Relaxed structures: Li2YScSe4

One point defect at a time was put into Li2YScSe4: Li vacancy (site 1 of 2); Y-on-Li antisite (site 2 of 2); Li-on-Y antisite. The perfect cell has 32 atoms. Its lattice was held, and the atoms relaxed.

Li2YScSe4 (P2/m), relaxed in r2SCAN:
{"group": "P2/m", "cell": {"a": 6.839, "b": 3.964, "c": 6.865, "beta": 109.51}, "sites": [["Li", "1a", 0, 0, 0], ["Li", "1f", 0, 0.5, 0.5], ["Sc", "1g", 0.5, 0, 0.5], ["Se", "2m", 0.2505, 0, 0.739], ["Se", "2n", 0.2567, 0.5, 0.263], ["Y", "1e", 0.5, 0.5, 0]]}

Li2YScSe4 (P2/m), relaxed in r2SCAN+D3(BJ):
{"group": "P2/m", "cell": {"a": 6.76, "b": 3.936, "c": 6.818, "beta": 109.6}, "sites": [["Li", "1a", 0, 0, 0], ["Li", "1f", 0, 0.5, 0.5], ["Sc", "1g", 0.5, 0, 0.5], ["Se", "2m", 0.2475, 0, 0.7381], ["Se", "2n", 0.2537, 0.5, 0.262], ["Y", "1e", 0.5, 0.5, 0]]}

A neutral Li vacancy (site 1 of 2) in Li2YScSe4 (P2/m), 32-atom cell, relaxed in r2SCAN:
{"group": "C2/m", "cell": {"a": 15.816, "b": 7.927, "c": 11.192, "beta": 90.23}, "sites": [["Li", "2b", 0, 0.5, 0], ["Li", "4i", 0.2498, 0.5, 0.5], ["Li", "8j", 0.1252, 0.2467, 0.7531], ["Sc", "2c", 0, 0, 0.5], ["Sc", "2d", 0, 0.5, 0.5], ["Sc", "4i", 0.2477, 0, 0.9986], ["Se", "4i", 0.0039, 0, 0.7409], ["Se", "4i", 0.0041, 0.5, 0.7442], ["Se", "4i", 0.2485, 0, 0.7539], ["Se", "4i", 0.2488, 0.5, 0.7554], ["Se", "8j", 0.1203, 0.2514, 0.5021], ["Se", "8j", 0.1314, 0.2554, 0.996], ["Y", "8j", 0.1229, 0.2485, 0.2471]]}

A neutral Li vacancy (site 1 of 2) in Li2YScSe4 (P2/m), 32-atom cell, relaxed in PBEsol:
{"group": "C2/m", "cell": {"a": 15.587, "b": 7.831, "c": 11.042, "beta": 90.38}, "sites": [["Li", "2b", 0, 0.5, 0], ["Li", "4i", 0.2499, 0.5, 0.5001], ["Li", "8j", 0.1256, 0.2477, 0.7519], ["Sc", "2c", 0, 0, 0.5], ["Sc", "2d", 0, 0.5, 0.5], ["Sc", "4i", 0.2476, 0, 0.9985], ["Se", "4i", 0.0051, 0, 0.7425], ["Se", "4i", 0.0054, 0.5, 0.745], ["Se", "4i", 0.2475, 0, 0.7529], ["Se", "4i", 0.2476, 0.5, 0.7545], ["Se", "8j", 0.1212, 0.2512, 0.5032], ["Se", "8j", 0.1302, 0.2549, 0.9948], ["Y", "8j", 0.1228, 0.2485, 0.247]]}

A neutral Li vacancy (site 1 of 2) in Li2YScSe4 (P2/m), 32-atom cell, relaxed in r2SCAN+D3(BJ):
{"group": "C2/m", "cell": {"a": 15.654, "b": 7.872, "c": 11.095, "beta": 90.52}, "sites": [["Li", "2b", 0, 0.5, 0], ["Li", "4i", 0.2498, 0.5, 0.4997], ["Li", "8j", 0.1257, 0.2471, 0.7522], ["Sc", "2c", 0, 0, 0.5], ["Sc", "2d", 0, 0.5, 0.5], ["Sc", "4i", 0.248, 0, 0.9989], ["Se", "4i", 0.0052, 0, 0.7424], ["Se", "4i", 0.0053, 0.5, 0.7452], ["Se", "4i", 0.2479, 0, 0.7531], ["Se", "4i", 0.248, 0.5, 0.7542], ["Se", "8j", 0.1212, 0.2512, 0.5028], ["Se", "8j", 0.1303, 0.2545, 0.9947], ["Y", "8j", 0.1226, 0.2484, 0.2467]]}

A neutral Y-on-Li antisite (site 2 of 2) in Li2YScSe4 (P2/m), 32-atom cell, relaxed in r2SCAN:
{"group": "C2/m", "cell": {"a": 15.816, "b": 7.927, "c": 11.192, "beta": 90.23}, "sites": [["Li", "2d", 0, 0.5, 0.5], ["Li", "4i", 0.2494, 0, 0.0006], ["Li", "8j", 0.1306, 0.2609, 0.2378], ["Sc", "8j", 0.1263, 0.2533, 0.7537], ["Se", "4i", 0.0033, 0, 0.7497], ["Se", "4i", 0.0043, 0.5, 0.7461], ["Se", "4i", 0.2449, 0, 0.7527], ["Se", "4i", 0.2474, 0.5, 0.7534], ["Se", "8j", 0.1228, 0.2549, 0.5035], ["Se", "8j", 0.1282, 0.2503, 0.9959], ["Y", "2a", 0, 0, 0], ["Y", "2b", 0, 0.5, 0], ["Y", "2c", 0, 0, 0.5], ["Y", "4i", 0.2492, 0, 0.4993]]}

A neutral Y-on-Li antisite (site 2 of 2) in Li2YScSe4 (P2/m), 32-atom cell, relaxed in PBEsol:
{"group": "C2/m", "cell": {"a": 15.587, "b": 7.831, "c": 11.042, "beta": 90.38}, "sites": [["Li", "2d", 0, 0.5, 0.5], ["Li", "4i", 0.2495, 0, 0.0001], ["Li", "8j", 0.129, 0.2594, 0.2406], ["Sc", "8j", 0.1265, 0.2531, 0.7535], ["Se", "4i", 0.0023, 0, 0.7497], ["Se", "4i", 0.0035, 0.5, 0.7447], ["Se", "4i", 0.2457, 0, 0.7538], ["Se", "4i", 0.2486, 0.5, 0.7548], ["Se", "8j", 0.1221, 0.2571, 0.5023], ["Se", "8j", 0.1294, 0.2504, 0.9967], ["Y", "2a", 0, 0, 0], ["Y", "2b", 0, 0.5, 0], ["Y", "2c", 0, 0, 0.5], ["Y", "4i", 0.2481, 0, 0.4992]]}

A neutral Y-on-Li antisite (site 2 of 2) in Li2YScSe4 (P2/m), 32-atom cell, relaxed in r2SCAN+D3(BJ):
{"group": "C2/m", "cell": {"a": 15.654, "b": 7.872, "c": 11.095, "beta": 90.52}, "sites": [["Li", "2d", 0, 0.5, 0.5], ["Li", "4i", 0.2494, 0, 0.0003], ["Li", "8j", 0.1298, 0.2603, 0.2393], ["Sc", "8j", 0.1266, 0.2533, 0.7539], ["Se", "4i", 0.0026, 0, 0.7497], ["Se", "4i", 0.0035, 0.5, 0.7451], ["Se", "4i", 0.2459, 0, 0.7536], ["Se", "4i", 0.2487, 0.5, 0.7546], ["Se", "8j", 0.1223, 0.2564, 0.5026], ["Se", "8j", 0.1292, 0.2504, 0.9969], ["Y", "2a", 0, 0, 0], ["Y", "2b", 0, 0.5, 0], ["Y", "2c", 0, 0, 0.5], ["Y", "4i", 0.2486, 0, 0.4992]]}

A neutral Li-on-Y antisite in Li2YScSe4 (P2/m), 32-atom cell, relaxed in r2SCAN:
{"group": "C2/m", "cell": {"a": 15.816, "b": 7.927, "c": 11.192, "beta": 90.23}, "sites": [["Li", "2a", 0, 0, 0], ["Li", "2c", 0, 0, 0.5], ["Li", "2d", 0, 0.5, 0.5], ["Li", "4i", 0.2479, 0.5, 0.9985], ["Li", "8j", 0.1214, 0.2379, 0.2374], ["Sc", "8j", 0.123, 0.2457, 0.754], ["Se", "4i", 0.0043, 0.5, 0.747], ["Se", "4i", 0.0055, 0, 0.7513], ["Se", "4i", 0.244, 0.5, 0.7527], ["Se", "4i", 0.2449, 0, 0.7537], ["Se", "8j", 0.1223, 0.2495, 0.5056], ["Se", "8j", 0.1269, 0.2482, 0.9927], ["Y", "2b", 0, 0.5, 0], ["Y", "4i", 0.2496, 0.5, 0.5]]}

A neutral Li-on-Y antisite in Li2YScSe4 (P2/m), 32-atom cell, relaxed in PBEsol:
{"group": "C2/m", "cell": {"a": 15.587, "b": 7.831, "c": 11.042, "beta": 90.38}, "sites": [["Li", "2a", 0, 0, 0], ["Li", "2c", 0, 0, 0.5], ["Li", "2d", 0, 0.5, 0.5], ["Li", "4i", 0.247, 0.5, 0.9987], ["Li", "8j", 0.1223, 0.2411, 0.2402], ["Sc", "8j", 0.1229, 0.2457, 0.7537], ["Se", "4i", 0.0034, 0.5, 0.7456], ["Se", "4i", 0.0045, 0, 0.7507], ["Se", "4i", 0.2446, 0.5, 0.754], ["Se", "4i", 0.246, 0, 0.7547], ["Se", "8j", 0.1211, 0.2496, 0.5042], ["Se", "8j", 0.1275, 0.2468, 0.9936], ["Y", "2b", 0, 0.5, 0], ["Y", "4i", 0.2497, 0.5, 0.5004]]}

A neutral Li-on-Y antisite in Li2YScSe4 (P2/m), 32-atom cell, relaxed in r2SCAN+D3(BJ):
{"group": "C2/m", "cell": {"a": 15.654, "b": 7.872, "c": 11.095, "beta": 90.52}, "sites": [["Li", "2a", 0, 0, 0], ["Li", "2c", 0, 0, 0.5], ["Li", "2d", 0, 0.5, 0.5], ["Li", "4i", 0.2479, 0.5, 0.9987], ["Li", "8j", 0.1219, 0.2392, 0.2388], ["Sc", "8j", 0.1229, 0.2457, 0.754], ["Se", "4i", 0.0033, 0.5, 0.7459], ["Se", "4i", 0.0044, 0, 0.7513], ["Se", "4i", 0.2448, 0.5, 0.7538], ["Se", "4i", 0.246, 0, 0.7546], ["Se", "8j", 0.1213, 0.2493, 0.5044], ["Se", "8j", 0.1274, 0.2471, 0.9938], ["Y", "2b", 0, 0.5, 0], ["Y", "4i", 0.2495, 0.5, 0.5001]]}
